Relaxed structures: Zr2TiMoSe8

In Zr2TiMoSe8, every Se atom was replaced by S or Te. Each began in the structure of Zr2TiMoSe8, and the atoms and the lattice relaxed within its symmetry.

Zr2TiMoSe8 (P2/m), unstable to distortion according to a learned potential, relaxed in rev-vdW-DF2 (VASP):
{"group": "P2/m", "cell": {"a": 6.209, "b": 3.583, "c": 12.219, "beta": 90.05}, "sites": [["Mo", "1c", 0, 0, 0.5], ["Se", "2m", 0.3213, 0, 0.1334], ["Se", "2m", 0.3234, 0, 0.6356], ["Se", "2n", 0.1543, 0.5, 0.3683], ["Se", "2n", 0.1547, 0.5, 0.8713], ["Ti", "1a", 0, 0, 0], ["Zr", "1e", 0.5, 0.5, 0], ["Zr", "1h", 0.5, 0.5, 0.5]]}

Zr2TiMoS8 (P2/m), held on the lattice of Zr2TiMoSe8, spin-polarized, relaxed in rev-vdW-DF2 (VASP):
{"group": "P2/m", "cell": {"a": 6.209, "b": 3.583, "c": 12.218, "beta": 90.05}, "sites": [["Mo", "1c", 0, 0, 0.5], ["S", "2m", 0.3201, 0, 0.1185], ["S", "2m", 0.3224, 0, 0.6207], ["S", "2n", 0.1524, 0.5, 0.3822], ["S", "2n", 0.1538, 0.5, 0.8851], ["Ti", "1a", 0, 0, 0], ["Zr", "1e", 0.5, 0.5, 0], ["Zr", "1h", 0.5, 0.5, 0.5]]}
